Relaxed structures: Cs2Sn2Br3I3

In Cs2Sn2Br3I3, every Sn atom was replaced by Ge or Pb. Each began in the structure of Cs2Sn2Br3I3, and the atoms and the lattice relaxed within its symmetry.

Cs2Ge2Br3I3 (Pmmm), unstable to distortion according to a learned potential, relaxed in PBE (GPAW):
{"group": "Pmmm", "cell": {"a": 5.614, "b": 5.869, "c": 12.03}, "sites": [["Br", "1b", 0.5, 0, 0], ["Br", "1d", 0.5, 0, 0.5], ["Br", "1g", 0, 0.5, 0.5], ["Cs", "2t", 0.5, 0.5, 0.2611], ["Ge", "1a", 0, 0, 0], ["Ge", "1c", 0, 0, 0.5], ["I", "1e", 0, 0.5, 0], ["I", "2q", 0, 0, 0.2517]]}

Cs2Pb2Br3I3 (Pmmm), unstable to distortion according to a learned potential, relaxed in PBE (GPAW):
{"group": "Pmmm", "cell": {"a": 5.986, "b": 6.241, "c": 12.845}, "sites": [["Br", "1b", 0.5, 0, 0], ["Br", "1d", 0.5, 0, 0.5], ["Br", "1g", 0, 0.5, 0.5], ["Cs", "2t", 0.5, 0.5, 0.2605], ["I", "1e", 0, 0.5, 0], ["I", "2q", 0, 0, 0.2514], ["Pb", "1a", 0, 0, 0], ["Pb", "1c", 0, 0, 0.5]]}

Cs2Ge2Br3I3 (Pmmm), held on the lattice of Cs2Sn2Br3I3, relaxed in PBE (GPAW):
{"group": "Pmmm", "cell": {"a": 5.881, "b": 6.144, "c": 12.644}, "sites": [["Br", "1b", 0.5, 0, 0], ["Br", "1d", 0.5, 0, 0.5], ["Br", "1g", 0, 0.5, 0.5], ["Cs", "2t", 0.5, 0.5, 0.2668], ["Ge", "1a", 0, 0, 0], ["Ge", "1c", 0, 0, 0.5], ["I", "1e", 0, 0.5, 0], ["I", "2q", 0, 0, 0.2544]]}
